Relaxed structures: GeSb2Se4

One point defect at a time was put into GeSb2Se4: Sb vacancy (site 1 of 2); Se vacancy (next to 6 Sb). The perfect cell has 28 atoms. Its lattice was held, and the atoms relaxed.

A neutral Sb vacancy (site 1 of 2) in GeSb2Se4 (R3m), 28-atom cell, relaxed in rev-vdW-DF2 (VASP):
{"group": "R3m", "cell": {"a": 8.043, "c": 38.936}, "sites": [["Ge", "3a", 0, 0, 0.5699], ["Ge", "9b", 0.0052, 0.5026, 0.5686], ["Sb", "3a", 0, 0, 0.0011], ["Sb", "9b", 0.0016, 0.5008, 0.9979], ["Sb", "9b", 0.0105, 0.5053, 0.4323], ["Se", "3a", 0, 0, 0.1378], ["Se", "3a", 0, 0, 0.2883], ["Se", "3a", 0, 0, 0.7119], ["Se", "3a", 0, 0, 0.8674], ["Se", "9b", 0.0009, 0.5005, 0.2879], ["Se", "9b", 0.0066, 0.5033, 0.1336], ["Se", "9b", 0.1671, 0.3343, 0.2022], ["Se", "9b", 0.168, 0.336, 0.0426]]}

A neutral Se vacancy (next to 6 Sb) in GeSb2Se4 (R3m), 28-atom cell, relaxed in rev-vdW-DF2 (VASP):
{"group": "R3m", "cell": {"a": 8.043, "c": 38.936}, "sites": [["Ge", "3a", 0, 0, 0.5678], ["Ge", "9b", 0.1678, 0.3356, 0.902], ["Sb", "3a", 0, 0, 0.0002], ["Sb", "3a", 0, 0, 0.4291], ["Sb", "9b", 0.0139, 0.507, 0.4268], ["Sb", "9b", 0.1786, 0.3572, 0.3316], ["Se", "3a", 0, 0, 0.131], ["Se", "3a", 0, 0, 0.2932], ["Se", "3a", 0, 0, 0.8689], ["Se", "9b", 0.0002, 0.5001, 0.1357], ["Se", "9b", 0.0018, 0.5009, 0.8682], ["Se", "9b", 0.1669, 0.3338, 0.0454], ["Se", "9b", 0.1674, 0.3347, 0.6228]]}
